Relaxed structures: Y2Bi2Se3Te3

Biaxial strain was applied to Y2Bi2Se3Te3 in the (100) plane. Positive strain is tensile. Indices refer to the conventional cell of the ordered crystal (Cm). On the hexagonal axes of the simpler crystal in which Se and Te aren't told apart, (100) is of the type {0001}. The atoms and the rest of the lattice relaxed, so that the only stress is the imposed one.

Y2Bi2Se3Te3 (Cm), relaxed in r2SCAN+D3(BJ) (VASP):
{"group": "Cm", "cell": {"a": 20.311, "b": 4.241, "c": 7.336, "beta": 96.94}, "sites": [["Bi", "2a", 0.401, 0, 0.7962], ["Bi", "2a", 0.406, 0.5, 0.3099], ["Se", "2a", 0.013, 0.5, 0.5013], ["Se", "2a", 0.166, 0.5, 0.8872], ["Se", "2a", 0.1706, 0, 0.3895], ["Te", "2a", 0.0063, 0, 0.0026], ["Te", "2a", 0.3138, 0.5, 0.6043], ["Te", "2a", 0.3199, 0, 0.1101], ["Y", "2a", 0.1, 0, 0.6916], ["Y", "2a", 0.1034, 0.5, 0.2072]]}

Y2Bi2Se3Te3 (Cm), -1.5% biaxial strain in the (100) plane, relaxed in r2SCAN+D3(BJ) (VASP):
{"group": "Cm", "cell": {"a": 20.528, "b": 4.177, "c": 7.227, "beta": 96.76}, "sites": [["Bi", "2a", 0.094, 0, 0.6892], ["Bi", "2a", 0.0995, 0.5, 0.2048], ["Se", "2a", 0.3284, 0.5, 0.6103], ["Se", "2a", 0.3327, 0, 0.1123], ["Se", "2a", 0.4867, 0, 0.4983], ["Te", "2a", 0.1805, 0.5, 0.8896], ["Te", "2a", 0.1874, 0, 0.3962], ["Te", "2a", 0.494, 0.5, 0.9978], ["Y", "2a", 0.3969, 0, 0.7933], ["Y", "2a", 0.4, 0.5, 0.3082]]}

Y2Bi2Se3Te3 (Cm), -1.5% biaxial strain in the (100) plane, relaxed in PBE+D3(BJ) (VASP):
{"group": "Cm", "cell": {"a": 20.196, "b": 4.149, "c": 7.176, "beta": 96.82}, "sites": [["Bi", "2a", 0.0959, 0, 0.689], ["Bi", "2a", 0.1007, 0.5, 0.2064], ["Se", "2a", 0.3245, 0.5, 0.6089], ["Se", "2a", 0.3285, 0, 0.1109], ["Se", "2a", 0.4862, 0, 0.4979], ["Te", "2a", 0.1847, 0.5, 0.8918], ["Te", "2a", 0.1917, 0, 0.3971], ["Te", "2a", 0.4934, 0.5, 0.9974], ["Y", "2a", 0.3956, 0, 0.793], ["Y", "2a", 0.3988, 0.5, 0.3076]]}

Y2Bi2Se3Te3 (Cm), -3% biaxial strain in the (100) plane, relaxed in r2SCAN+D3(BJ) (VASP):
{"group": "Cm", "cell": {"a": 20.742, "b": 4.113, "c": 7.117, "beta": 96.6}, "sites": [["Bi", "2a", 0.094, 0, 0.688], ["Bi", "2a", 0.1, 0.5, 0.2055], ["Se", "2a", 0.3274, 0.5, 0.6101], ["Se", "2a", 0.3315, 0, 0.1122], ["Se", "2a", 0.4864, 0, 0.4985], ["Te", "2a", 0.1809, 0.5, 0.8892], ["Te", "2a", 0.1886, 0, 0.3965], ["Te", "2a", 0.4943, 0.5, 0.998], ["Y", "2a", 0.397, 0, 0.7938], ["Y", "2a", 0.4001, 0.5, 0.3082]]}

Y2Bi2Se3Te3 (Cm), -3% biaxial strain in the (100) plane, relaxed in PBE+D3(BJ) (VASP):
{"group": "Cm", "cell": {"a": 20.415, "b": 4.086, "c": 7.066, "beta": 96.67}, "sites": [["Bi", "2a", 0.096, 0, 0.6881], ["Bi", "2a", 0.1012, 0.5, 0.2075], ["Se", "2a", 0.3234, 0.5, 0.6084], ["Se", "2a", 0.3272, 0, 0.1106], ["Se", "2a", 0.4859, 0, 0.498], ["Te", "2a", 0.1851, 0.5, 0.8917], ["Te", "2a", 0.1929, 0, 0.3976], ["Te", "2a", 0.4937, 0.5, 0.9974], ["Y", "2a", 0.3957, 0, 0.7934], ["Y", "2a", 0.3989, 0.5, 0.3073]]}

Y2Bi2Se3Te3 (Cm), -4.5% biaxial strain in the (100) plane, relaxed in r2SCAN+D3(BJ) (VASP):
{"group": "Cm", "cell": {"a": 20.953, "b": 4.05, "c": 7.007, "beta": 96.45}, "sites": [["Bi", "2a", 0.0938, 0, 0.6867], ["Bi", "2a", 0.1007, 0.5, 0.207], ["Se", "2a", 0.3265, 0.5, 0.61], ["Se", "2a", 0.3302, 0, 0.1115], ["Se", "2a", 0.4859, 0, 0.4982], ["Te", "2a", 0.1811, 0.5, 0.8887], ["Te", "2a", 0.1899, 0, 0.3973], ["Te", "2a", 0.4947, 0.5, 0.9985], ["Y", "2a", 0.3972, 0, 0.7943], ["Y", "2a", 0.4, 0.5, 0.3079]]}

Y2Bi2Se3Te3 (Cm), -4.5% biaxial strain in the (100) plane, relaxed in PBE+D3(BJ) (VASP):
{"group": "Cm", "cell": {"a": 20.625, "b": 4.022, "c": 6.957, "beta": 96.48}, "sites": [["Bi", "2a", 0.0958, 0, 0.6864], ["Bi", "2a", 0.102, 0.5, 0.2089], ["Se", "2a", 0.3225, 0.5, 0.6088], ["Se", "2a", 0.3258, 0, 0.11], ["Se", "2a", 0.4854, 0, 0.4975], ["Te", "2a", 0.1853, 0.5, 0.891], ["Te", "2a", 0.1943, 0, 0.3982], ["Te", "2a", 0.4942, 0.5, 0.9981], ["Y", "2a", 0.396, 0, 0.7941], ["Y", "2a", 0.3987, 0.5, 0.307]]}

Y2Bi2Se3Te3 (Cm), -4.5% biaxial strain in the (100) plane, other dimensions held, relaxed in r2SCAN+D3(BJ) (VASP):
{"group": "Cm", "cell": {"a": 20.299, "b": 4.05, "c": 7.007, "beta": 96.62}, "sites": [["Bi", "2a", 0.0963, 0, 0.6883], ["Bi", "2a", 0.1016, 0.5, 0.2074], ["Se", "2a", 0.3232, 0.5, 0.609], ["Se", "2a", 0.3267, 0, 0.1101], ["Se", "2a", 0.4858, 0, 0.4977], ["Te", "2a", 0.1853, 0.5, 0.8916], ["Te", "2a", 0.1928, 0, 0.3974], ["Te", "2a", 0.4939, 0.5, 0.9978], ["Y", "2a", 0.3958, 0, 0.7936], ["Y", "2a", 0.3986, 0.5, 0.3072]]}

Y2Bi2Se3Te3 (Cm), -4.5% biaxial strain in the (100) plane, other dimensions held, relaxed in PBE+D3(BJ) (VASP):
{"group": "Cm", "cell": {"a": 19.956, "b": 4.022, "c": 6.957, "beta": 96.69}, "sites": [["Bi", "2a", 0.098, 0, 0.6881], ["Bi", "2a", 0.1026, 0.5, 0.2093], ["Se", "2a", 0.3197, 0.5, 0.6077], ["Se", "2a", 0.3227, 0, 0.1085], ["Se", "2a", 0.4854, 0, 0.4971], ["Te", "2a", 0.1891, 0.5, 0.8941], ["Te", "2a", 0.1967, 0, 0.3982], ["Te", "2a", 0.4934, 0.5, 0.9974], ["Y", "2a", 0.3948, 0, 0.7932], ["Y", "2a", 0.3977, 0.5, 0.3064]]}
